Crystal record: Cd5S2Se2Te (R3m)

Cd5S2Se2Te was built from Zn5S2Se2Te (R3m; itself made from ZnS by substitution) by replacing Zn by Cd.

How was it computed?
We optimised the atoms and lattice with plane-wave PBEsol in VASP, keeping the symmetry. For comparison we relaxed it with the machine-learned potential PET-OMat-S+D3(BJ).

Computing times, on virtual CPUs of a shared server
Method | k-points | One run
PBEsol (VASP) | 7×7×7 | 2.3 min on 8 CPUs
PET-OMat-S+D3(BJ) | n/a | under 1 s on 1 CPU
One run is the wall time to compute the 10-atom cell from scratch, at fixed geometry with those k-points, plus any analysis of its bands, orbitals and charges, which differs between methods.

The formation energy's elemental references include the S8 molecule.

Where are the atoms?
The crystal is trigonal (R3m). Its primitive cell in extended XYZ format, in Å:
10
Lattice="2.1446 -3.7145 0 2.1446 3.7145 0 -2.1446 -1.2382 17.5374" pbc="T T T"
S 2.145 -1.238 1.063
S 0 0 4.318
Cd 2.145 -1.238 3.6
Cd 0 0 6.849
Cd 0 -2.476 10.379
Cd 0 0 13.891
Cd 0 0 0.348
Se 2.145 1.238 7.741
Se 0 0 11.273
Te 2.145 -1.238 15.074

What is known of its stability?
At 0 K, PET-OMat-S+D3(BJ) finds no imaginary vibration in a supercell of 40 atoms.

What does the calculation predict?
Property | PBEsol | PET-OMat-S+D3(BJ)
Formation energy (eV/atom) | −0.522 | −0.541
Volume per atom (Å³) | 27.94 | 28.38
Bulk modulus (GPa) | n/a | 50

It has no band gap in PBEsol.